Crystal record: KLaFeTaO6 (P4mm)

This crystal was modelled from KLaAlTaO6 (P4mm) by replacing Al by Fe.

Structure relaxed by PBEsol in a DFT program. Also run on that structure: r2SCAN+rVV10. Relaxed separately: the machine-learned potential MACE-MPA-0.

Computing times, on virtual CPUs of a shared Intel Xeon (Granite Rapids) server
Method | k-points | One run
PBEsol | 8×8×4 | 2.3 min on 1 CPU
r2SCAN+rVV10 | 8×8×4 | 4 min on 1 CPU
HSE06 | 4×4×2 | 3.2 min on 2 CPUs
MACE-MPA-0 | n/a | under 1 s on 1 CPU
One run is the wall time to compute the 10-atom cell from scratch, at fixed geometry with those k-points, plus any analysis of its bands, orbitals and charges, which differs between methods.

PBEsol often misses the gap of magnetic compounds like this one. Bulk KLaFeTaO6 was computed with parallel spins. At its relaxed geometry under PBEsol, the lower of two antiparallel starts ends about 55 meV per magnetic atom lower, so the moment, gap and stability given are not the ground state's.

data_KLaFeTaO6
_symmetry_space_group_name_H-M 'P4mm'
_symmetry_Int_Tables_number 99
_cell_length_a 3.916
_cell_length_b 3.916
_cell_length_c 7.984
_cell_angle_alpha 90
_cell_angle_beta 90
_cell_angle_gamma 90
loop_
_atom_site_label
_atom_site_fract_x
_atom_site_fract_y
_atom_site_fract_z
O1 0 0.5 0.9818
O2 0 0 0.2441
O3 0 0.5 0.5205
O4 0 0 0.7521
Fe1 0 0 0.5022
K1 0.5 0.5 0.2717
La1 0.5 0.5 0.716
Ta1 0 0 0.0093

Property | Method and value
Formation energy (eV/atom) | PBEsol gives −2.563
Spin moment per atom (μB) | PBEsol gives 0.34, r2SCAN+rVV10 gives 0.47
Volume per atom (Å³) | PBEsol gives 12.24, MACE-MPA-0 gives 13.05
Bulk modulus (GPa) | MACE-MPA-0 gives 151

It has no band gap in PBEsol, and the states at the Fermi level are mainly Fe d.

At 0 K, MACE-MPA-0 finds it unstable, with imaginary vibration in a supercell of 40 atoms (down to 114i cm⁻¹).